Crystal record: Ta2SnS6 (P-1)

Ta2SnS6 was built from Ta2CrS6 (C2/m) by replacing Cr by Sn, then rearranging the Sn and Ta atoms into a pattern of space group P-1.

How was it computed?
The geometry is from rVV10 (420 eV cutoff) under symmetry constraints. Values from r2SCAN+D3(BJ) follow a separate relaxation.

Computing times, on virtual CPUs of a shared AMD EPYC server
Method | k-points | One run
rVV10 | 6×6×6 | 1.8 min on 2 CPUs
r2SCAN+D3(BJ) | 6×6×6 | 2 min on 2 CPUs
HSE06+D3(BJ) | 6×6×6 | 2.3 min on 16 CPUs
One run is the wall time to compute the 18-atom cell from scratch, at fixed geometry with those k-points, plus any analysis of its bands, orbitals and charges, which differs between methods.

The formation energy's elemental references include the S8 molecule. The density of states is a broadened average over interpolated bands, and can be 20% or more from the value at the Fermi level itself. The k-mesh alone changes the proportions of a cell here by 1.4%, so axial ratios and single lattice constants are uncertain by about that much. The geometry comes from the rVV10 functional, which tends to make lattice constants too large, by up to about 3%.

Where are the atoms?
The crystal is triclinic (P-1). Its primitive cell in extended XYZ format, in Å:
18
Lattice="-0.0769 7.5052 -0.1647 2.2335 0.1359 -6.8801 -7.8483 -1.7743 -0.8449" pbc="T T T"
S -3.359 6.034 -7.092
S -3.38 1.893 -7.023
S -2.273 0.221 -0.784
S -2.371 3.585 -0.88
S -4.581 6.03 -3.722
S -4.2 1.97 -3.431
S -1.453 0.144 -4.377
S -1.149 3.59 -4.25
S -7.28 3.892 -2.514
S 0.492 1.8 -1.712
S -6.146 0.314 -6.096
S 1.55 5.727 -5.458
Ta 2.117 0.132 -6.63
Ta -7.771 1.982 -1.178
Ta -1.872 1.995 -2.72
Ta -3.781 0.119 -5.087
Sn -2.043 5.684 -2.644
Sn -3.687 3.935 -5.328

What is known of its stability?
In rVV10 another ordering, of space group P1, lies 23 meV/atom lower.

What does the calculation predict?
Property | Method and value
Formation energy (eV/atom) | rVV10 gives −0.906, r2SCAN+D3(BJ) gives −0.983
Volume per atom (Å³) | rVV10 gives 23.38, r2SCAN+D3(BJ) gives 22.05
Density of states within 0.4 eV of E_F (states/eV per atom) | rVV10 gives 0.21, r2SCAN+D3(BJ) gives 0.31

It has no band gap in rVV10, and the states at the Fermi level are mainly Ta d and S p.